Cd3Dy (Fm-3m)

Cd3Dy was modelled from Mg3Dy (Fm-3m) by replacing Mg by Cd.

PBEsol: plane-wave DFT (VASP), gave the structure
BLYP+U+SOC: plane-wave DFT (VASP; U = 6 eV on Dy f), at the PBEsol geometry
MACE-MPA-0: machine-learned potential, relaxed for itself

Computing times, on virtual CPUs of a shared AMD EPYC server
Method | k-points | One run
PBEsol (VASP) | 8×8×8 | 42 s on 8 CPUs
BLYP+U+SOC (VASP) | 8×8×8 | 42 min on 4 CPUs
MACE-MPA-0 | n/a | under 1 s on 1 CPU
One run is the wall time to compute the 4-atom cell from scratch, at fixed geometry with those k-points, plus any analysis of its bands, orbitals and charges, which differs between methods.

PBEsol: Without U the 4f levels lie too near the Fermi level. BLYP+U+SOC: An open 4f shell can settle in one of several states; the spins' axis needn't be the easy one; the orbital moments and any gap depend on which of an open shell's states the run finds, which needn't be the lowest. Bulk Cd3Dy was computed with parallel spins. At its relaxed geometry under PBEsol, one antiparallel start ends about 85 meV per magnetic atom lower, so the moment, gap and stability given are not the ground state's.

Property | PBEsol | BLYP+U+SOC | MACE-MPA-0
Formation energy (eV/atom) | −0.304 | n/a | −0.275
Spin moment per atom (μB) | 1.16 | 1.25 | n/a
Volume per atom (Å³) | 22.15 | n/a | 23.08
Bulk modulus (GPa) | n/a | n/a | 60

It has no band gap in PBEsol, and the states at the Fermi level are mainly Dy f. The hybrid HSE06 in the program VASP has no result, as it failed a test of convergence. The hybrid HSEsol in the program VASP has no result, as it failed a test of convergence.

At 0 K, MACE-MPA-0 finds no imaginary vibration in a supercell of 32 atoms.

The crystal is cubic (Fm-3m). Its primitive cell in extended XYZ format, in Å:
4
Lattice="0 3.5385 3.5385 3.5385 0 3.5385 3.5385 3.5385 0" pbc="T T T"
Cd 3.538 3.538 3.538
Cd 1.769 1.769 1.769
Cd 5.308 5.308 5.308
Dy 0 0 0